Relaxed structures: Fe3Pt2Ni3

A uniaxial stress strained Fe3Pt2Ni3 along [110]. Positive strain is tensile. The atoms and the rest of the lattice relaxed, so that the only stress is the imposed one.

Fe3Pt2Ni3 (P4mm), -1.5% uniaxial strain along [110], spin-polarized, relaxed in PBEsol (VASP):
{"group": "Cmm2", "cell": {"a": 5.043, "b": 5.119, "c": 7.422}, "sites": [["Fe", "2b", 0, 0.5, 0.4873], ["Fe", "4c", 0.25, 0.25, 0.7555], ["Ni", "2b", 0, 0.5, 0.9993], ["Ni", "4c", 0.25, 0.25, 0.251], ["Pt", "2a", 0, 0, 0.0037], ["Pt", "2a", 0, 0, 0.4967]]}

Fe3Pt2Ni3 (P4mm), -3% uniaxial strain along [110], spin-polarized, relaxed in PBEsol (VASP):
{"group": "Cmm2", "cell": {"a": 4.967, "b": 5.115, "c": 7.489}, "sites": [["Fe", "2b", 0, 0.5, 0.4872], ["Fe", "4c", 0.25, 0.25, 0.7554], ["Ni", "2b", 0, 0.5, 0.9988], ["Ni", "4c", 0.25, 0.25, 0.2511], ["Pt", "2a", 0, 0, 0.0041], ["Pt", "2a", 0, 0, 0.497]]}

Fe3Pt2Ni3 (P4mm), -4.5% uniaxial strain along [110], spin-polarized, relaxed in PBEsol (VASP):
{"group": "Cmm2", "cell": {"a": 4.89, "b": 5.109, "c": 7.559}, "sites": [["Fe", "2b", 0, 0.5, 0.4867], ["Fe", "4c", 0.25, 0.25, 0.7553], ["Ni", "2b", 0, 0.5, 0.998], ["Ni", "4c", 0.25, 0.25, 0.2511], ["Pt", "2a", 0, 0, 0.005], ["Pt", "2a", 0, 0, 0.4975]]}

Fe3Pt2Ni3 (P4mm), -4.5% uniaxial strain along [110], other dimensions held, spin-polarized, relaxed in PBEsol (VASP):
{"group": "Cmm2", "cell": {"a": 4.89, "b": 5.12, "c": 7.358}, "sites": [["Fe", "2b", 0, 0.5, 0.4885], ["Fe", "4c", 0.25, 0.25, 0.7549], ["Ni", "2b", 0, 0.5, 0.9991], ["Ni", "4c", 0.25, 0.25, 0.2509], ["Pt", "2a", 0, 0, 0.0036], ["Pt", "2a", 0, 0, 0.4973]]}
